Relaxed structures: Mg2Ir2Al

One point defect at a time was put into Mg2Ir2Al: Mg vacancy; Ir vacancy. The perfect cell has 30 atoms. Its lattice was held, and the atoms relaxed.

A neutral Mg vacancy in Mg2Ir2Al (Immm), 30-atom cell, relaxed in r2SCAN (VASP):
29
Lattice="7.716 0 0 3.858 0 7.778 1.929 -8.383 3.889" pbc="T T T"
Al 1.9 0 0.184
Al 5.815 0 0.174
Mg 5.782 -2.822 1.54
Mg 1.933 -2.816 1.554
Mg 3.859 0 2.372
Al 7.715 -2.815 3.836
Ir 5.823 -1.273 3.849
Ir 1.933 -6.868 3.889
Ir 5.782 -6.885 3.934
Ir 1.949 -4.301 3.879
Ir 5.767 -4.308 3.853
Al 3.86 -2.721 3.894
Ir 9.61 -1.272 3.854
Mg 3.862 -5.567 5.443
Mg 7.711 -5.561 5.429
Mg 3.864 0 5.456
Mg 7.71 0 5.473
Mg 5.78 -2.733 6.18
Mg 9.652 -2.731 6.195
Ir 7.752 -7.11 7.738
Ir 11.539 -7.111 7.743
Al 9.644 -5.568 7.725
Ir 7.696 -4.075 7.742
Al 5.789 -5.662 7.783
Ir 3.878 -4.082 7.768
Ir 3.862 -1.515 7.778
Ir 7.711 -1.498 7.823
Mg 11.581 -5.652 10.084
Mg 7.709 -5.65 10.069

A neutral Mg vacancy in Mg2Ir2Al (Immm), 30-atom cell, relaxed in PBEsol (VASP):
29
Lattice="7.7503 0 0 3.8751 0 7.7483 1.9376 -8.3446 3.8742" pbc="T T T"
Al 1.906 0 0.212
Al 5.844 0 0.21
Mg 1.947 -2.811 1.544
Mg 5.803 -2.817 1.53
Mg 3.874 0 2.369
Ir 5.795 -4.29 3.837
Al 7.749 -2.795 3.802
Ir 5.847 -1.264 3.823
Ir 9.654 -1.263 3.829
Ir 5.809 -6.855 3.919
Ir 9.691 -6.835 3.889
Ir 1.955 -4.283 3.863
Al 3.877 -2.712 3.877
Mg 3.885 -5.534 5.418
Mg 7.741 -5.527 5.404
Mg 3.879 0 5.444
Mg 7.745 0 5.445
Mg 5.809 -2.719 6.158
Mg 9.692 -2.712 6.17
Ir 7.784 -7.08 7.698
Ir 11.591 -7.081 7.703
Al 9.686 -5.549 7.676
Ir 3.893 -4.062 7.737
Ir 7.733 -4.055 7.711
Al 5.814 -5.632 7.751
Ir 7.747 -1.489 7.793
Ir 11.629 -1.51 7.763
Mg 7.747 -5.626 10.032
Mg 11.63 -5.632 10.044

A neutral Ir vacancy in Mg2Ir2Al (Immm), 30-atom cell, relaxed in r2SCAN (VASP):
29
Lattice="7.716 0 0 3.858 0 7.778 1.929 -8.383 3.889" pbc="T T T"
Mg 1.935 -2.803 1.561
Mg 5.781 -2.795 1.57
Mg 7.712 -0.084 2.343
Ir 5.787 -6.877 3.889
Ir 1.929 -4.293 3.889
Ir 5.787 -4.304 3.889
Al 3.863 -2.81 3.885
Al 7.711 -2.81 3.893
Ir 1.929 -1.306 3.889
Ir 5.787 -1.296 3.889
Mg 3.862 -0.084 5.435
Mg 7.695 -5.55 5.465
Mg 3.88 -5.544 5.463
Mg 5.792 -8.368 6.201
Mg 5.793 -2.795 6.208
Mg 9.639 -2.803 6.217
Al 9.647 -5.594 7.728
Ir 3.858 -7.109 7.778
Ir 7.716 -7.109 7.778
Al 5.785 -5.594 7.828
Ir 7.716 -4.08 7.778
Ir 3.858 -4.046 7.778
Ir 7.716 -1.52 7.778
Ir 3.858 -1.435 7.778
Al 5.789 -0.009 7.781
Al 9.643 -0.009 7.775
Mg 9.64 -8.368 9.355
Mg 7.737 -5.55 10.091
Mg 11.552 -5.544 10.093

A neutral Ir vacancy in Mg2Ir2Al (Immm), 30-atom cell, relaxed in PBEsol (VASP):
29
Lattice="7.7503 0 0 3.8751 0 7.7483 1.9376 -8.3446 3.8742" pbc="T T T"
Al 1.933 -0.004 0.003
Mg 1.945 -2.787 1.554
Mg 5.805 -2.782 1.563
Mg 7.746 -0.068 2.327
Ir 5.813 -6.844 3.874
Ir 1.938 -4.278 3.874
Ir 5.813 -4.288 3.874
Al 3.881 -2.797 3.872
Al 7.745 -2.797 3.876
Ir 1.938 -1.297 3.874
Ir 5.813 -1.286 3.874
Mg 3.887 -5.527 5.438
Mg 7.739 -5.531 5.44
Mg 3.879 -0.068 5.421
Mg 5.818 -8.335 6.18
Mg 5.82 -2.782 6.185
Mg 9.681 -2.787 6.194
Ir 3.875 -7.08 7.748
Ir 7.75 -7.077 7.748
Al 9.689 -5.567 7.718
Ir 7.75 -4.057 7.748
Ir 3.875 -4.03 7.748
Ir 7.75 -1.51 7.748
Ir 3.875 -1.443 7.748
Al 9.692 -0.004 7.745
Al 5.811 -5.567 7.779
Mg 9.683 -8.335 9.316
Mg 7.762 -5.531 10.057
Mg 11.613 -5.527 10.059
